Relaxed structures: MgO

Films of MgO with (110) faces were cut to different thicknesses. Each has the bulk's composition, and bare surfaces. The in-plane lattice was held at the bulk's, and all atoms relaxed.

The (110) surface of MgO (Fm-3m), 4.5 Å film, relaxed in PBEsol (VASP):
6
Lattice="2.9768 0 0 0 4.2098 0 0 0 15.9814" pbc="T T F"
O 1.488 0 6.541
Mg 1.488 2.105 6.6
Mg 0 0 7.991
O 0 2.105 7.991
O 1.488 0 9.441
Mg 1.488 2.105 9.382

The (110) surface of MgO (Fm-3m), 13.4 Å film, relaxed in PBEsol (VASP):
18
Lattice="2.9768 0 0 0 4.2098 0 0 0 24.9258" pbc="T T F"
O 1.488 0 6.549
Mg 1.488 2.105 6.634
Mg 0 0 7.923
O 0 2.105 7.979
O 1.488 0 9.49
Mg 1.488 2.105 9.508
Mg 0 0 10.965
O 0 2.105 10.972
O 1.488 0 12.463
Mg 1.488 2.105 12.463
Mg 0 0 13.961
O 0 2.105 13.954
O 1.488 0 15.436
Mg 1.488 2.105 15.417
O 0 2.105 16.946
Mg 0 0 17.003
Mg 1.488 2.105 18.292
O 1.488 0 18.377

The (110) surface of MgO (Fm-3m), 17.9 Å film, relaxed in PBEsol (VASP):
24
Lattice="2.9768 0 0 0 4.2098 0 0 0 29.398" pbc="T T F"
O 1.488 0 6.552
Mg 1.488 2.105 6.637
Mg 0 0 7.925
O 0 2.105 7.982
O 1.488 0 9.493
Mg 1.488 2.105 9.512
Mg 0 0 10.965
O 0 2.105 10.975
O 1.488 0 12.466
Mg 1.488 2.105 12.47
Mg 0 0 13.952
O 0 2.105 13.954
O 1.488 0 15.444
Mg 1.488 2.105 15.446
Mg 0 0 16.928
O 0 2.105 16.932
O 1.488 0 18.423
Mg 1.488 2.105 18.433
Mg 0 0 19.886
O 0 2.105 19.905
O 1.488 0 21.416
Mg 1.488 2.105 21.473
Mg 0 0 22.761
O 0 2.105 22.846
